Relaxed structures: Ti

Shear strain was applied to pure Ti between [11-20] and [1-100]. The strain is the decrease of the right angle between them, in hundredths of a radian. Only the atoms relaxed in the strained cells.

Ti (P6/mmm), relaxed in OFR2 (VASP):
{"group": "P6/mmm", "cell": {"a": 4.544, "c": 2.808}, "sites": [["Ti", "1a", 0, 0, 0], ["Ti", "2d", "1/3", "2/3", 0.5]]}

Ti (P6/mmm), relaxed in HSEsol (our DFT code):
{"group": "P6/mmm", "cell": {"a": 4.519, "c": 2.792}, "sites": [["Ti", "1a", 0, 0, 0], ["Ti", "2d", "1/3", "2/3", 0.5]]}

Ti (P6/mmm), +1.2% shear strain between [11-20] and [1-100], relaxed in r2SCAN (our DFT code):
{"group": "P2/m", "cell": {"a": 4.544, "b": 2.824, "c": 4.568, "beta": 119.48}, "sites": [["Ti", "1a", 0, 0, 0], ["Ti", "2n", 0.3334, 0.5, 0.6665]]}

Ti (P6/mmm), +1.2% shear strain between [11-20] and [1-100], relaxed in PBEsol (GPAW):
{"group": "P2/m", "cell": {"a": 4.49, "b": 2.796, "c": 4.514, "beta": 119.48}, "sites": [["Ti", "1a", 0, 0, 0], ["Ti", "2n", 0.3334, 0.5, 0.6664]]}

Ti (P6/mmm), +1.2% shear strain between [11-20] and [1-100], relaxed in OFR2 (VASP):
{"group": "P2/m", "cell": {"a": 4.521, "b": 2.808, "c": 4.544, "beta": 119.48}, "sites": [["Ti", "1a", 0, 0, 0], ["Ti", "2n", 0.3334, 0.5, 0.6666]]}

Ti (P6/mmm), +1.2% shear strain between [11-20] and [1-100], relaxed in HSE06 (our DFT code):
{"group": "P2/m", "cell": {"a": 4.542, "b": 2.814, "c": 4.565, "beta": 119.48}, "sites": [["Ti", "1a", 0, 0, 0], ["Ti", "2n", 0.3334, 0.5, 0.6671]]}

Ti (P6/mmm), +1.2% shear strain between [11-20] and [1-100], relaxed in HSEsol (our DFT code):
{"group": "P2/m", "cell": {"a": 4.495, "b": 2.792, "c": 4.519, "beta": 119.48}, "sites": [["Ti", "1a", 0, 0, 0], ["Ti", "2n", 0.3334, 0.5, 0.6668]]}

Ti (P6/mmm), +1.2% shear strain between [11-20] and [1-100], relaxed in LDA (SIESTA):
{"group": "P2/m", "cell": {"a": 4.437, "b": 2.767, "c": 4.461, "beta": 119.48}, "sites": [["Ti", "1a", 0, 0, 0], ["Ti", "2n", 0.3334, 0.5, 0.6662]]}

Ti (P6/mmm), +2.4% shear strain between [11-20] and [1-100], relaxed in r2SCAN (our DFT code):
{"group": "P2/m", "cell": {"a": 4.521, "b": 2.824, "c": 4.568, "beta": 118.97}, "sites": [["Ti", "1a", 0, 0, 0], ["Ti", "2n", 0.3336, 0.5, 0.6664]]}

Ti (P6/mmm), +2.4% shear strain between [11-20] and [1-100], relaxed in PBEsol (GPAW):
{"group": "P2/m", "cell": {"a": 4.467, "b": 2.796, "c": 4.514, "beta": 118.97}, "sites": [["Ti", "1a", 0, 0, 0], ["Ti", "2n", 0.3336, 0.5, 0.6662]]}

Ti (P6/mmm), +2.4% shear strain between [11-20] and [1-100], relaxed in OFR2 (VASP):
{"group": "P2/m", "cell": {"a": 4.497, "b": 2.808, "c": 4.545, "beta": 118.97}, "sites": [["Ti", "1a", 0, 0, 0], ["Ti", "2n", 0.3336, 0.5, 0.6667]]}

Ti (P6/mmm), +2.4% shear strain between [11-20] and [1-100], relaxed in HSE06 (our DFT code):
{"group": "P2/m", "cell": {"a": 4.518, "b": 2.814, "c": 4.566, "beta": 118.97}, "sites": [["Ti", "1a", 0, 0, 0], ["Ti", "2n", 0.3335, 0.5, 0.6673]]}

Ti (P6/mmm), +2.4% shear strain between [11-20] and [1-100], relaxed in HSEsol (our DFT code):
{"group": "P2/m", "cell": {"a": 4.472, "b": 2.792, "c": 4.519, "beta": 118.97}, "sites": [["Ti", "1a", 0, 0, 0], ["Ti", "2n", 0.3336, 0.5, 0.6669]]}

Ti (P6/mmm), +2.4% shear strain between [11-20] and [1-100], relaxed in LDA (SIESTA):
{"group": "P2/m", "cell": {"a": 4.414, "b": 2.767, "c": 4.461, "beta": 118.97}, "sites": [["Ti", "1a", 0, 0, 0], ["Ti", "2n", 0.3335, 0.5, 0.6657]]}

Ti (P6/mmm), +3.6% shear strain between [11-20] and [1-100], relaxed in r2SCAN (our DFT code):
{"group": "P2/m", "cell": {"a": 4.497, "b": 2.824, "c": 4.569, "beta": 118.44}, "sites": [["Ti", "1a", 0, 0, 0], ["Ti", "2n", 0.334, 0.5, 0.6664]]}

Ti (P6/mmm), +3.6% shear strain between [11-20] and [1-100], relaxed in PBEsol (GPAW):
{"group": "P2/m", "cell": {"a": 4.443, "b": 2.796, "c": 4.514, "beta": 118.44}, "sites": [["Ti", "1a", 0, 0, 0], ["Ti", "2n", 0.3339, 0.5, 0.6662]]}

Ti (P6/mmm), +3.6% shear strain between [11-20] and [1-100], relaxed in OFR2 (VASP):
{"group": "P2/m", "cell": {"a": 4.474, "b": 2.808, "c": 4.545, "beta": 118.44}, "sites": [["Ti", "1a", 0, 0, 0], ["Ti", "2n", 0.334, 0.5, 0.6669]]}

Ti (P6/mmm), +3.6% shear strain between [11-20] and [1-100], relaxed in HSE06 (our DFT code):
{"group": "P2/m", "cell": {"a": 4.494, "b": 2.814, "c": 4.566, "beta": 118.44}, "sites": [["Ti", "1a", 0, 0, 0], ["Ti", "2n", 0.3338, 0.5, 0.6677]]}

Ti (P6/mmm), +3.6% shear strain between [11-20] and [1-100], relaxed in HSEsol (our DFT code):
{"group": "P2/m", "cell": {"a": 4.448, "b": 2.792, "c": 4.519, "beta": 118.44}, "sites": [["Ti", "1a", 0, 0, 0], ["Ti", "2n", 0.334, 0.5, 0.6671]]}

Ti (P6/mmm), +3.6% shear strain between [11-20] and [1-100], relaxed in LDA (SIESTA):
{"group": "P2/m", "cell": {"a": 4.391, "b": 2.767, "c": 4.461, "beta": 118.44}, "sites": [["Ti", "1a", 0, 0, 0], ["Ti", "2n", 0.3338, 0.5, 0.6653]]}
